TaAlCoCu3 (R3m)

This crystal was modelled from TaRuCo4 (F-43m) by replacing Ru by Al, then replacing 75% of the Co by Cu in an ordered pattern.

How was it computed?
The geometry is from r2SCAN (VASP, 500 eV cutoff) under symmetry constraints. Single-point runs followed with RPA@r2SCAN (VASP). Values from PBEsol (GPAW) follow a separate relaxation.

Computing times, on virtual CPUs of a shared AMD EPYC server
Method | k-points | One run
r2SCAN (VASP) | 9×9×9 | not given
r2SCAN (GPAW) | 9×9×9 | 2.8 min on 8 CPUs
PBEsol (GPAW) | 9×9×9 | 2.3 min on 4 CPUs
RPA@r2SCAN (VASP) | n/a | not given
One run is the wall time to compute the 6-atom cell from scratch, at fixed geometry with those k-points, plus any analysis of its bands, orbitals and charges, which differs between methods. The RPA's time for a cell covers about twenty starts of its program, on the primitive cell and several k-meshes, which count as one run.

A machine-learned potential finds that this structure, once disturbed, distorts and gains at least 5 meV per atom. The properties listed below are for a state with no moment on Co. The RPA's numerical error is about 5 meV per atom in a crystal with a clear gap and 15 in one without, or at times three times that, so it doesn't resolve smaller differences. Its formation energies count from magnetic elements whose own energies can be 0.1 to 0.2 eV per atom off. The density of states is a broadened average over interpolated bands, and can be 20% or more from the value at the Fermi level itself.

What does the calculation predict?
Property | Method and value
Formation energy (eV/atom) | r2SCAN gives −0.027, PBEsol gives −0.070, RPA@r2SCAN gives −0.018
Volume per atom (Å³) | r2SCAN gives 12.72, PBEsol gives 12.67
Density of states within 0.4 eV of E_F (states/eV per atom) | r2SCAN gives 0.45, PBEsol gives 0.50

It has no band gap in r2SCAN, and the states at the Fermi level are mainly Co d, Cu d and Ta d.

What is known of its stability?
At 0 K, the machine-learned potential PET-OMat-S finds a vibration that is very soft or unstable.

Where are the atoms?
data_TaAlCoCu3
_symmetry_space_group_name_H-M 'R3m'
_symmetry_Int_Tables_number 160
_cell_length_a 4.688
_cell_length_b 4.688
_cell_length_c 12.034
_cell_angle_alpha 90
_cell_angle_beta 90
_cell_angle_gamma 120
loop_
_atom_site_label
_atom_site_fract_x
_atom_site_fract_y
_atom_site_fract_z
Cu1 0.1667 0.3334 0.2067
Co1 0 0 0.3732
Al1 0 0 0.7551
Ta1 0 0 0.0017